Relaxed structures: Cd6PAs3

In Cd6PAs3, every Cd atom was replaced by Mg, Zn or Hg. Each began in the structure of Cd6PAs3, and the atoms and the lattice relaxed within its symmetry.

Hg6PAs3 (R-3m), held on the lattice of Cd6PAs3, relaxed in PBEsol (GPAW):
{"group": "R-3m", "cell": {"a": 8.785, "c": 11.081}, "sites": [["As", "9d", 0, 0.5, 0.5], ["Hg", "18h", 0.0115, 0.5058, 0.256], ["P", "3b", 0, 0, 0.5]]}
